ScAlBr6 (Fm-3m)

This crystal was modelled from YGaF6 (Fm-3m) by replacing F by Br, then replacing Y by Sc, then replacing Ga by Al.

We optimised the atoms and lattice with plane-wave HSE06 in VASP, keeping the symmetry. We then ran PBEsol+SOC (GPAW) on the result. For comparison we relaxed it with r2SCAN (VASP).

Computing times, on virtual CPUs of a shared Intel Xeon server
Method | k-points | One run
HSE06 (VASP) | 2×2×2 | not given
r2SCAN (VASP) | 4×4×4 | not given
PBEsol+SOC (GPAW) | 4×4×4 | 73 s on 2 CPUs
TASK (GPAW) | 4×4×4 | 3.3 min on 2 CPUs
DD-r2SCANH (VASP) | 2×2×2 | not given
One run is the wall time to compute the 8-atom cell from scratch, at fixed geometry with those k-points, plus any analysis of its bands, orbitals and charges, which differs between methods. One run of DD-r2SCANH (VASP) leaves out the run for its permittivity. Semilocal runs correct the energies, forces and stresses of HSE06 (VASP) for a coarse k-mesh, and a single run's time leaves them out.

A machine-learned potential finds that this structure, once disturbed, distorts and gains at least 105 meV per atom. The formation energy's elemental references include the Br2 molecule. The HSE06 k-mesh is coarse, which can put its gap about 0.05 eV off.

The crystal is cubic (Fm-3m). Its primitive cell in extended XYZ format, in Å:
8
Lattice="0 5.132 5.132 5.132 0 5.132 5.132 5.132 0" pbc="T T T"
Br 2.639 5.132 5.132
Br 7.625 5.132 5.132
Br 5.132 2.639 5.132
Br 5.132 7.625 5.132
Br 5.132 5.132 2.639
Br 5.132 5.132 7.625
Al 5.132 5.132 5.132
Sc 0 0 0

Sc has 6 Br at 2.64 Å; Al has 6 Br at 2.49 Å.

At 0 K, PBEsol in the program VASP finds it unstable, with imaginary vibration at the zone centre (down to 49i cm⁻¹).

Property | HSE06 | r2SCAN | PBEsol+SOC
Band gap (eV) | 2.54 | 1.90 | 1.37
Formation energy (eV/atom) | −1.376 | −1.486 | n/a
Volume per atom (Å³) | 33.79 | 33.89 | n/a
Harmonic-mean electron mass (m_e) | 0.478 | 0.496 | 0.493
Harmonic-mean hole mass (m_e) | n/a | n/a | 0.99

In HSE06 the gap is nearly direct; the valence edge is mainly Br p; the conduction edge is mainly Sc d. The hybrid DD-r2SCANH in the program VASP disagrees on the band gap, giving 3.40 eV.